Relaxed structures: AlBN2

In AlBN2, every Al atom was replaced by Sc, As or Sb. Each began in the structure of AlBN2, and the atoms and the lattice relaxed within its symmetry.

SbBN2 (R3m), held on the lattice of AlBN2, relaxed in r2SCAN:
{"group": "R3m", "cell": {"a": 2.852, "c": 13.97}, "sites": [["B", "3a", 0, 0, 0.4971], ["N", "3a", 0, 0, 0.1482], ["N", "3a", 0, 0, 0.596], ["Sb", "3a", 0, 0, 0.0087]]}
